CoMn2TiO6 (R3)

The starting structure is a calculated one from the Alexandria database (agm004947571).

Method
Structure relaxed by PBEsol in our DFT code. Relaxed separately: the hybrid HSE06 (our DFT code) and the machine-learned potential PET-OMat-S.

Computing times, on virtual CPUs of a shared AMD EPYC server
Method | k-points | One run
PBEsol (our DFT code) | 8×8×8 | 2.4 min on 1 CPU
r2SCAN (our DFT code) | 8×8×8 | 1.9 min on 1 CPU
OFR2 (VASP) | 8×8×8 | not given
HSE06 (our DFT code) | 8×8×8 | 2 min on 12 CPUs
HSE06 (VASP) | 5×5×5 | not given
PET-OMat-S | n/a | under 1 s on 1 CPU
One run is the wall time to compute the 10-atom cell from scratch, at fixed geometry with those k-points, plus any analysis of its bands, orbitals and charges, which differs between methods.

The formation energy's elemental references include antiferromagnetic fcc Mn. Bulk CoMn2TiO6 was computed with one antiparallel order, which can lower its symmetry. At its relaxed geometry under PBEsol, the parallel order ends about 105 meV per magnetic atom higher, and no other order was tried.

Structure
data_CoMn2TiO6
_symmetry_space_group_name_H-M 'R3'
_symmetry_Int_Tables_number 146
_cell_length_a 4.894
_cell_length_b 4.894
_cell_length_c 13.836
_cell_angle_alpha 90
_cell_angle_beta 90
_cell_angle_gamma 120
loop_
_atom_site_label
_atom_site_fract_x
_atom_site_fract_y
_atom_site_fract_z
O1 0.002 0.3083 0.1148
O2 0.3156 0.3449 0.275
Ti1 0 0 0.5095
Mn1 0 0 0.2086
Mn2 0 0 0.7093
Co1 0 0 0.0087

Properties
Property | Method and value
Band gap (eV) | PBEsol gives 0.00, HSE06 gives 2.67
Formation energy (eV/atom) | PBEsol gives −1.908, HSE06 gives −2.190
Spin moment per atom (μB) | PBEsol gives 0.42, HSE06 gives 0.50
Volume per atom (Å³) | PBEsol gives 9.57, HSE06 gives 10.20, PET-OMat-S gives 10.68

It has no band gap in PBEsol. The hybrid r2SCANh in the program VASP has no result, as its spin state isn't that of the method which corrects for its k-mesh. The hybrid r2SCANh in our DFT code has no result, as its spin state isn't that of the method which corrects for its k-mesh.

Stability
At 0 K, PBEsol finds no imaginary vibration at the zone centre.